Relaxed structures: WMoSi4

The amount of Ge in WMoSi4 was varied, by putting it in place of one Si atom (next to 1 Mo, 5 Si and 4 W) in cells of 36 and 12 atoms. In each cell the atoms and the lattice relaxed.

Ge substituting for Si (next to 1 Mo, 5 Si and 4 W) in WMoSi4 (Cmme), 4.17% Ge, relaxed in PBEsol (VASP):
36
Lattice="0 -7.8352 0.0004 -6.7942 -3.9176 0.0002 0 0.0005 -9.0611" pbc="T T T"
W -4.529 -9.803 -7.907
Si -6.793 -8.501 -7.923
Si -2.266 -8.501 -7.923
Si -4.529 -7.16 -7.897
Si -0.001 -7.173 -7.92
W -6.793 -5.878 -7.924
W -2.266 -5.878 -7.924
Si -4.529 -4.578 -7.924
Si -2.264 -3.255 -7.921
Si -4.529 -8.506 -5.657
Si -2.263 -7.17 -5.658
Mo -4.529 -5.875 -5.66
Mo -0.003 -5.877 -5.659
Si -2.264 -4.585 -5.658
Si -4.529 -3.255 -5.658
Si -0.002 -3.252 -5.658
Mo -2.262 -1.96 -5.66
Si -0.001 -0.667 -5.658
Mo -4.529 -9.803 -3.417
Si -2.265 -8.504 -3.403
Si -4.529 -7.155 -3.428
Si -0.001 -7.17 -3.405
Mo -6.793 -5.878 -3.402
Mo -2.266 -5.878 -3.402
Si -4.529 -4.581 -3.402
Si 0.001 -4.587 -3.403
Si -2.264 -3.252 -3.405
Ge -4.529 -8.484 -1.139
Si -2.242 -7.162 -1.137
W -4.529 -5.853 -1.136
W -0.013 -5.885 -1.136
Si -6.792 -4.581 -1.138
Si -2.267 -4.581 -1.138
Si -4.529 -3.268 -1.136
Si -0.023 -3.244 -1.138
W -2.252 -1.967 -1.136

Ge substituting for Si (next to 1 Mo, 5 Si and 4 W) in WMoSi4 (Cmme), 12.5% Ge, relaxed in PBEsol (VASP):
12
Lattice="2.2715 -3.9328 0.0006 2.2715 3.9328 -0.0006 0 -0.0014 9.088" pbc="T T T"
Si 2.272 -0.671 1.14
Si 2.272 -3.258 1.173
W 2.272 1.953 1.158
Mo 2.272 -1.968 3.412
Si 2.272 0.663 3.413
Si 2.272 3.255 3.413
Si 2.272 -3.253 5.644
Si 2.272 -0.673 5.676
Mo 2.272 1.953 5.658
W 2.272 -1.961 7.949
Si 2.272 0.673 7.948
Ge 2.272 3.28 7.945

Ge substituting for Si (next to 1 Mo, 5 Si and 4 W) in WMoSi4 (Cmme), 12.5% Ge, relaxed in r2SCAN (VASP):
12
Lattice="2.2782 -3.9269 0.0006 2.2782 3.9269 -0.0006 0 -0.0014 9.1127" pbc="T T T"
Si 2.278 -0.673 1.14
Si 2.278 -3.249 1.178
W 2.278 1.95 1.161
Mo 2.278 -1.965 3.42
Si 2.278 0.665 3.419
Si 2.278 3.247 3.42
Si 2.278 -3.245 5.658
Si 2.278 -0.675 5.694
Mo 2.278 1.95 5.673
W 2.278 -1.959 7.971
Si 2.278 0.674 7.973
Ge 2.278 3.272 7.97
